Crystal record: PbSrZr2O6 (Cm)

This crystal was modelled from BaSrZr2O6 (Cm; itself made from BaTiO3 by substitution) by replacing Ba by Pb, then relaxing it anew from a structure of space group Cm.

We optimised the atoms and lattice with plane-wave PBE in VASP, keeping the symmetry. We then ran the hybrid HSE06@PBE (GPAW) and r2SCAN (VASP) on the result. For comparison we relaxed it with the machine-learned potential MACE-MPA-0.

Computing times, on virtual CPUs of a shared server
Method | k-points | One run
PBE (VASP) | 6×6×3 | not given
r2SCAN (VASP) | 6×6×3 | not given
HSE06@PBE (GPAW) | 3×3×2 | 3 min on 2 CPUs
MACE-MPA-0 | n/a | under 1 s on 1 CPU
One run is the wall time to compute the 10-atom cell from scratch, at fixed geometry with those k-points, plus any analysis of its bands, orbitals and charges, which differs between methods.

A machine-learned potential finds that this structure, once disturbed, distorts and gains at least 20 meV per atom. The HSE06@PBE k-mesh misses a band edge, which was reached by a step of 0.21 eV along the PBE bands. Spin-orbit coupling is left out of the properties listed below, though the crystal holds Pb.

Monoclinic, Cm (No. 8), with a = 5.960 Å, b = 5.906 Å, c = 8.441 Å, β = 91.0°
O 4b (0.259, 0.252, 0.224), 2a (0.539, 0, 0.494), 4b (0.284, 0.267, 0.741), 2a (0.518, 0, 0.992)
Sr 2a (0.978, 0, 0.025)
Zr 2a (0.495, 0, 0.249), 2a (0.502, 0, 0.755)
Pb 2a (0.939, 0, 0.524)

Zr has 6 O at 2.01 to 2.21 Å; Pb has 3 O at 2.40 to 2.49 Å.

Property | Method and value
Band gap (eV) | PBE gives 3.49, HSE06@PBE gives 5.02, r2SCAN gives 3.98
Formation energy (eV/atom) | PBE gives −2.893, MACE-MPA-0 gives −2.978
Volume per atom (Å³) | PBE gives 14.86, MACE-MPA-0 gives 15.13
Bulk modulus (GPa) | MACE-MPA-0 gives 125
Harmonic-mean electron mass (m_e) | PBE gives 0.654

In PBE the gap is indirect; the valence edge is mainly O p; the conduction edge is mainly Pb p and Zr d.

At 0 K, MACE-MPA-0 finds it unstable, with imaginary vibration in a supercell of 40 atoms (down to 119i cm⁻¹).